Relaxed structures: Au4Hf2ZrSn4

One point defect at a time was put into Au4Hf2ZrSn4: Zr-on-Sn antisite (site 1 of 2); Sn vacancy (site 2 of 2); Au interstitial. The perfect cell has 33 atoms. Its lattice was held, and the atoms relaxed.

Au4Hf2ZrSn4 (I-42m), relaxed in r2SCAN:
{"group": "I-42m", "cell": {"a": 6.44, "c": 12.779}, "sites": [["Au", "8i", 0.2393, 0.2393, 0.8709], ["Hf", "4d", 0, 0.5, 0.25], ["Sn", "4c", 0, 0.5, 0], ["Sn", "4e", 0, 0, 0.2655], ["Zr", "2a", 0, 0, 0]]}

Au4Hf2ZrSn4 (I-42m), relaxed in PBEsol:
{"group": "I-42m", "cell": {"a": 6.399, "c": 12.711}, "sites": [["Au", "8i", 0.2399, 0.2399, 0.1286], ["Hf", "4d", 0, 0.5, 0.25], ["Sn", "4c", 0, 0.5, 0], ["Sn", "4e", 0, 0, 0.2648], ["Zr", "2a", 0, 0, 0]]}

Au4Hf2ZrSn4 (I-42m), relaxed in r2SCAN+rVV10:
{"group": "I-42m", "cell": {"a": 6.416, "c": 12.721}, "sites": [["Au", "8i", 0.2398, 0.2398, 0.1289], ["Hf", "4d", 0, 0.5, 0.25], ["Sn", "4c", 0, 0.5, 0], ["Sn", "4e", 0, 0, 0.2654], ["Zr", "2a", 0, 0, 0]]}

A neutral Zr-on-Sn antisite (site 1 of 2) in Au4Hf2ZrSn4 (I-42m), 33-atom cell, relaxed in r2SCAN:
33
Lattice="-3.2198 3.2198 -6.3895 3.2198 -3.2198 -6.3895 -12.8794 -6.4397 0" pbc="T T T"
Au -7.967 -5.032 -11.161
Au -4.899 -1.556 -11.128
Sn -9.589 -3.286 -9.806
Sn -3.22 -3.22 -9.774
Hf -6.388 -3.262 -9.575
Hf -3.256 0.039 -9.585
Hf -9.66 -6.44 -9.52
Sn -12.911 -6.396 -9.352
Au -8.062 -1.693 -8.058
Au -4.709 -4.807 -8.027
Au -11.247 -4.655 -7.998
Au -1.731 -1.632 -8.027
Sn -9.66 -6.44 -6.412
Zr -9.532 -3.251 -6.401
Zr -12.879 -3.22 -6.376
Sn -6.387 -3.24 -6.397
Zr -3.22 -3.22 -6.378
Sn -0.053 -3.2 -6.397
Zr 3.092 -3.189 -6.401
Sn -9.63 -0.05 -6.373
Sn -3.249 0.05 -6.373
Au -14.572 -4.628 -4.771
Au -8.041 -4.803 -4.744
Au -4.76 -1.664 -4.738
Au 1.601 -1.637 -4.744
Sn -0.07 0.066 -3.416
Hf -9.66 -6.44 -3.272
Hf -6.403 -3.259 -3.195
Hf -3.271 0.042 -3.185
Sn -9.628 -3.263 -2.962
Sn -3.22 -3.22 -3.027
Au -1.597 -1.527 -1.669
Au -11.292 -5.005 -1.609

A neutral Zr-on-Sn antisite (site 1 of 2) in Au4Hf2ZrSn4 (I-42m), 33-atom cell, relaxed in PBEsol:
33
Lattice="-3.1996 3.1996 -6.3555 3.1996 -3.1996 -6.3555 -12.7984 -6.3992 0" pbc="T T T"
Au -7.92 -4.993 -11.109
Au -4.865 -1.549 -11.074
Sn -9.531 -3.262 -9.745
Sn -3.2 -3.2 -9.714
Hf -9.599 -6.399 -9.475
Hf -6.35 -3.241 -9.524
Hf -3.234 0.037 -9.534
Sn -12.83 -6.356 -9.31
Au -4.686 -4.778 -7.978
Au -8.01 -1.679 -8.01
Au -1.714 -1.622 -7.978
Au -11.178 -4.633 -7.949
Sn -9.599 -6.399 -6.376
Zr -9.476 -3.232 -6.367
Sn -6.349 -3.217 -6.362
Sn -0.05 -3.182 -6.362
Zr 3.077 -3.167 -6.367
Zr -12.798 -3.2 -6.342
Zr -3.2 -3.2 -6.344
Sn -9.568 -0.048 -6.341
Sn -3.23 0.048 -6.341
Au -14.478 -4.606 -4.754
Au -7.989 -4.775 -4.726
Au -4.733 -1.651 -4.718
Au 1.59 -1.624 -4.726
Sn -0.067 0.063 -3.389
Hf -9.599 -6.399 -3.248
Hf -6.365 -3.237 -3.179
Hf -3.249 0.041 -3.168
Sn -9.567 -3.243 -2.954
Sn -3.2 -3.2 -3.018
Au -1.589 -1.521 -1.655
Au -11.22 -4.965 -1.593

A neutral Zr-on-Sn antisite (site 1 of 2) in Au4Hf2ZrSn4 (I-42m), 33-atom cell, relaxed in r2SCAN+rVV10:
33
Lattice="-3.2078 3.2078 -6.3604 3.2078 -3.2078 -6.3604 -12.8311 -6.4155 0" pbc="T T T"
Au -7.936 -5.007 -11.111
Au -4.877 -1.553 -11.079
Sn -9.554 -3.272 -9.762
Sn -3.208 -3.208 -9.728
Hf -9.623 -6.416 -9.477
Hf -6.365 -3.249 -9.53
Hf -3.242 0.038 -9.542
Sn -12.863 -6.371 -9.309
Au -4.696 -4.791 -7.985
Au -11.205 -4.642 -7.961
Au -8.031 -1.682 -8.019
Au -1.72 -1.624 -7.985
Sn -9.623 -6.416 -6.383
Zr -9.497 -3.239 -6.372
Sn -6.364 -3.225 -6.368
Sn -0.052 -3.191 -6.368
Zr 3.081 -3.177 -6.372
Zr -12.831 -3.208 -6.347
Zr -3.208 -3.208 -6.348
Sn -9.593 -0.048 -6.345
Sn -3.238 0.048 -6.345
Au -14.518 -4.616 -4.751
Au -8.008 -4.787 -4.729
Au -4.746 -1.655 -4.719
Au 1.593 -1.628 -4.729
Sn -0.069 0.064 -3.401
Hf -9.623 -6.416 -3.258
Hf -6.381 -3.245 -3.181
Hf -3.258 0.042 -3.17
Sn -3.208 -3.208 -3.014
Sn -9.591 -3.252 -2.949
Au -1.593 -1.525 -1.659
Au -11.25 -4.981 -1.6

A neutral Sn vacancy (site 2 of 2) in Au4Hf2ZrSn4 (I-42m), 33-atom cell, relaxed in r2SCAN:
{"group": "Fmm2", "cell": {"a": 9.107, "b": 27.321, "c": 12.779}, "sites": [["Au", "8c", 0, 0.08, 0.879], ["Au", "8c", 0, 0.0825, 0.3654], ["Au", "8c", 0, 0.2438, 0.3659], ["Au", "8d", 0.24, 0, 0.1397], ["Au", "16e", 0.235, 0.1666, 0.626], ["Hf", "8b", 0.25, 0.25, 0.2467], ["Hf", "16e", 0.2427, 0.0835, 0.7512], ["Sn", "4a", 0, 0, 0.7459], ["Sn", "8b", 0.25, 0.25, 0.4966], ["Sn", "8c", 0, 0.164, 0.2251], ["Sn", "8c", 0, 0.1668, 0.7675], ["Sn", "16e", 0.2473, 0.081, 0.5015], ["Zr", "4a", 0, 0, 0.0172], ["Zr", "8c", 0, 0.1628, 0.4926]]}

A neutral Sn vacancy (site 2 of 2) in Au4Hf2ZrSn4 (I-42m), 33-atom cell, relaxed in PBEsol:
{"group": "Fmm2", "cell": {"a": 9.05, "b": 27.15, "c": 12.711}, "sites": [["Au", "8c", 0, 0.0802, 0.1207], ["Au", "8c", 0, 0.0817, 0.6342], ["Au", "8c", 0, 0.244, 0.6334], ["Au", "8d", 0.2411, 0, 0.8618], ["Au", "16e", 0.2354, 0.1666, 0.3744], ["Hf", "8b", 0.25, 0.25, 0.2532], ["Hf", "16e", 0.2435, 0.0836, 0.2485], ["Sn", "4a", 0, 0, 0.2535], ["Sn", "8b", 0.25, 0.25, 0.0033], ["Sn", "8c", 0, 0.164, 0.7734], ["Sn", "8c", 0, 0.1668, 0.2331], ["Sn", "16e", 0.2476, 0.0812, 0.4984], ["Zr", "4a", 0, 0, 0.9846], ["Zr", "8c", 0, 0.1627, 0.5079]]}

A neutral Sn vacancy (site 2 of 2) in Au4Hf2ZrSn4 (I-42m), 33-atom cell, relaxed in r2SCAN+rVV10:
{"group": "Fmm2", "cell": {"a": 9.073, "b": 27.219, "c": 12.721}, "sites": [["Au", "8c", 0, 0.0802, 0.1203], ["Au", "8c", 0, 0.0815, 0.6347], ["Au", "8c", 0, 0.2438, 0.6342], ["Au", "8d", 0.2405, 0, 0.86], ["Au", "16e", 0.2351, 0.1666, 0.3745], ["Hf", "8b", 0.25, 0.25, 0.2537], ["Hf", "16e", 0.2425, 0.0836, 0.2485], ["Sn", "4a", 0, 0, 0.2534], ["Sn", "8b", 0.25, 0.25, 0.0037], ["Sn", "8c", 0, 0.1638, 0.775], ["Sn", "8c", 0, 0.1669, 0.2325], ["Sn", "16e", 0.2469, 0.0807, 0.4983], ["Zr", "4a", 0, 0, 0.9821], ["Zr", "8c", 0, 0.1625, 0.5082]]}

A neutral Au interstitial in Au4Hf2ZrSn4 (I-42m), 33-atom cell, relaxed in r2SCAN (doubtful: the result may have an error that comes from the set-up or the analysis):
34
Lattice="-3.2198 3.2198 -6.3895 3.2198 -3.2198 -6.3895 -12.8794 -6.4397 0" pbc="T T T"
Au -8.064 -4.937 -11.217
Au -4.906 -1.508 -11.201
Sn -9.714 -3.274 -9.862
Hf -6.446 -3.26 -9.732
Sn -3.13 -3.13 -9.739
Hf -9.69 -6.465 -9.642
Hf -3.223 0.003 -9.633
Sn -0.001 -0.001 -9.469
Au -4.762 -4.762 -8.19
Au -8.156 -1.716 -8.216
Au -11.224 -4.784 -8.089
Au -1.614 -1.614 -8.025
Sn -9.699 -6.474 -6.464
Sn -6.455 -3.412 -6.501
Sn -12.914 -3.259 -6.464
Zr -9.669 -3.229 -6.464
Zr -3.226 -3.226 -6.475
Sn 0.003 -3.223 -6.446
Sn -3.223 0.003 -6.446
Au -7.526 -1.086 -5.498
Au -8.157 -4.845 -4.828
Au -4.728 -1.686 -4.812
Au 1.66 -1.694 -4.808
Au -1.694 1.66 -4.808
Sn -0.015 -0.015 -3.461
Hf -9.685 -6.47 -3.253
Hf -6.48 -3.226 -3.342
Hf -3.216 -0.003 -3.244
Sn -9.69 -3.25 -3.115
Sn -3.233 -3.233 -3.065
Au -11.348 -4.908 -1.714
Au -1.561 -1.561 -1.704
Sn -6.632 -3.235 -0.111
Zr -0.013 -0.013 -0.069

A neutral Au interstitial in Au4Hf2ZrSn4 (I-42m), 33-atom cell, relaxed in PBEsol (doubtful: the result may have an error that comes from the set-up or the analysis):
34
Lattice="-3.1996 3.1996 -6.3555 3.1996 -3.1996 -6.3555 -12.7984 -6.3992 0" pbc="T T T"
Au -8.019 -4.899 -11.166
Au -4.87 -1.509 -11.153
Sn -9.648 -3.248 -9.794
Hf -6.411 -3.236 -9.679
Sn -3.102 -3.102 -9.678
Hf -9.627 -6.424 -9.594
Hf -3.203 0.003 -9.584
Sn 0 0 -9.433
Au -4.73 -4.73 -8.15
Au -8.096 -1.697 -8.149
Au -11.157 -4.757 -8.044
Au -1.595 -1.595 -7.974
Sn -3.393 -6.408 -6.47
Sn -6.408 -3.393 -6.47
Sn -9.639 -6.433 -6.433
Sn -12.833 -3.24 -6.433
Zr -9.61 -3.211 -6.427
Zr -3.203 -3.203 -6.442
Sn 0.005 -3.206 -6.414
Sn -3.206 0.005 -6.414
Au -7.515 -1.115 -5.417
Au -8.098 -4.82 -4.81
Au -4.709 -1.671 -4.797
Au 1.646 -1.679 -4.79
Au -1.679 1.646 -4.79
Sn -0.014 -0.014 -3.435
Hf -6.435 -3.211 -3.323
Hf -9.624 -6.427 -3.238
Hf -3.197 -0.003 -3.229
Sn -9.626 -3.226 -3.11
Sn -3.212 -3.212 -3.061
Au -11.271 -4.871 -1.701
Au -1.554 -1.554 -1.694
Zr -0.012 -0.012 -0.072

A neutral Au interstitial in Au4Hf2ZrSn4 (I-42m), 33-atom cell, relaxed in r2SCAN+rVV10 (doubtful: the result may have an error that comes from the set-up or the analysis):
34
Lattice="-3.2078 3.2078 -6.3604 3.2078 -3.2078 -6.3604 -12.8311 -6.4155 0" pbc="T T T"
Au -8.036 -4.916 -11.17
Au -4.886 -1.507 -11.153
Sn -9.678 -3.262 -9.817
Hf -6.423 -3.247 -9.688
Sn -3.116 -3.116 -9.691
Hf -9.653 -6.441 -9.599
Hf -3.211 0.003 -9.588
Sn -0.001 -0.001 -9.428
Au -4.745 -4.745 -8.155
Au -8.124 -1.708 -8.176
Au -11.184 -4.769 -8.05
Au -1.603 -1.603 -7.983
Sn -6.429 -3.402 -6.474
Sn -9.664 -6.45 -6.435
Sn -12.865 -3.249 -6.435
Zr -9.634 -3.218 -6.436
Zr -3.214 -3.214 -6.445
Sn 0.003 -3.212 -6.415
Sn -3.212 0.003 -6.415
Au -7.493 -1.078 -5.474
Au -8.124 -4.828 -4.81
Au -4.715 -1.678 -4.793
Au 1.65 -1.685 -4.788
Au -1.685 1.65 -4.788
Sn -0.015 -0.015 -3.443
Hf -6.455 -3.216 -3.328
Hf -9.649 -6.445 -3.238
Hf -3.205 -0.003 -3.228
Sn -9.653 -3.237 -3.102
Sn -3.221 -3.221 -3.051
Au -11.301 -4.886 -1.702
Au -1.559 -1.559 -1.692
Sn -6.61 -3.221 -0.113
Zr -0.013 -0.013 -0.068
